Computed properties of NiCu2Pt (F-43m)

This crystal was derived from NiCu2Al (F-43m; itself made from Cu3Al by substitution) by replacing Al by Pt.

How was it computed?
The geometry is from PBEsol (420 eV cutoff) under symmetry constraints. Values from the machine-learned potential MACE-MPA-0 follow a separate relaxation.

Computing times, on virtual CPUs of a shared Intel Xeon (Granite Rapids) server
Method | k-points | One run
PBEsol | 10×10×10 | 69 s on 1 CPU
r2SCAN | 10×10×10 | 1.8 min on 1 CPU
MACE-MPA-0 | n/a | under 1 s on 1 CPU
One run is the wall time to compute the 4-atom cell from scratch, at fixed geometry with those k-points, plus any analysis of its bands, orbitals and charges, which differs between methods.

A machine-learned potential finds that this structure, once disturbed, distorts and gains at least 53 meV per atom. The plasma energy is the unscreened one, from the bands' slopes on the Fermi surface, which was sampled on a fine grid of its own, and not on the k-mesh. It is not the plasmon's energy, which is shifted by transitions between bands. Among metals that have been measured, Drude fits to optical data mostly come within 10% of such values for simple and noble metals. They are up to about 40% lower for transition metals and their compounds, and lower still for strongly correlated ones. Spin-orbit coupling can matter with Pt: in tests on metals with 5d elements, it lowered the plasma energy by 5% typically and 17% at most. The spins were started parallel, and another order may lie lower.

Where are the atoms?
data_NiCu2Pt
_symmetry_space_group_name_H-M 'F-43m'
_symmetry_Int_Tables_number 216
_cell_length_a 5.798
_cell_length_b 5.798
_cell_length_c 5.798
_cell_angle_alpha 90
_cell_angle_beta 90
_cell_angle_gamma 90
loop_
_atom_site_label
_atom_site_fract_x
_atom_site_fract_y
_atom_site_fract_z
Pt1 0 0 0
Ni1 0.25 0.25 0.25
Cu1 0 0 0.5
Cu2 0.25 0.25 0.75

What does the calculation predict?
Property | Method and value
Formation energy (eV/atom) | PBEsol gives −0.002, MACE-MPA-0 gives −0.017
Spin moment per atom (μB) | PBEsol gives 0.12
Volume per atom (Å³) | PBEsol gives 12.18, MACE-MPA-0 gives 12.85
Drude plasma energy (mean over directions), in eV | PBEsol gives 4.24

It has no band gap in PBEsol, and the states at the Fermi level are mainly Ni d and Pt d.

What is known of its stability?
At 0 K, PBEsol finds it unstable against strain.